Relaxed structures: Ba2Si3Ge

Films of Ba2Si3Ge with (010) faces were cut to different thicknesses. Each has the bulk's composition, and bare surfaces. Indices refer to the conventional cell of the ordered crystal (Imm2). On the tetragonal axes of the simpler crystal in which Si and Ge aren't told apart, (010) is of the type {100}. The in-plane lattice was held at the bulk's, and all atoms relaxed.

The (010) surface of Ba2Si3Ge (Imm2), 4.7 Å film, relaxed in PBEsol (VASP):
12
Lattice="4.5601 0 0 0 14.2029 0 0 0 15.3535" pbc="T T F"
Ba 0 3.102 5.918
Ba 2.28 7.602 5.989
Ge 2.28 0.891 6.738
Si 0 9.737 6.91
Si 2.28 4.844 7.65
Si 0 5.781 7.652
Si 0 11.945 7.703
Si 2.28 12.883 7.702
Si 2.28 2.635 8.443
Ge 0 7.992 8.615
Ba 0 0.501 9.364
Ba 2.28 10.203 9.435

The (010) surface of Ba2Si3Ge (Imm2), 7.1 Å film, relaxed in PBEsol (VASP):
18
Lattice="4.5601 0 0 0 14.2029 0 0 0 17.707" pbc="T T F"
Ba 2.28 7.192 6.549
Ge 2.28 1.194 6.571
Ba 0 3.482 6.562
Si 0 9.488 6.581
Si 0 11.827 6.553
Si 2.28 12.992 6.599
Ba 0 0 8.853
Si 2.28 2.34 8.853
Si 2.28 4.708 8.853
Si 0 5.904 8.853
Ge 0 8.334 8.853
Ba 2.28 10.64 8.853
Ge 2.28 1.194 11.136
Ba 0 3.482 11.145
Si 0 9.488 11.126
Si 2.28 12.992 11.108
Ba 2.28 7.192 11.158
Si 0 11.827 11.154

The (010) surface of Ba2Si3Ge (Imm2), 9.4 Å film, relaxed in PBEsol (VASP):
24
Lattice="4.5601 0 0 0 14.2029 0 0 0 20.0605" pbc="T T F"
Ba 0 3.38 6.435
Ba 2.28 7.304 6.448
Ge 2.28 1.116 6.633
Si 0 9.554 6.692
Si 0 11.879 6.71
Si 2.28 12.933 6.731
Si 2.28 4.746 8.584
Si 0 5.872 8.588
Si 2.28 2.399 8.777
Ge 0 8.285 8.836
Ba 0 14.181 9.028
Ba 2.28 10.669 9.058
Ba 0 3.568 11.003
Ba 2.28 7.079 11.033
Ge 2.28 1.183 11.225
Si 0 9.5 11.283
Si 0 11.848 11.477
Si 2.28 12.973 11.473
Si 0 5.832 13.329
Si 2.28 2.453 13.368
Si 2.28 4.778 13.351
Ge 0 8.217 13.428
Ba 0 0.203 13.612
Ba 2.28 10.482 13.625
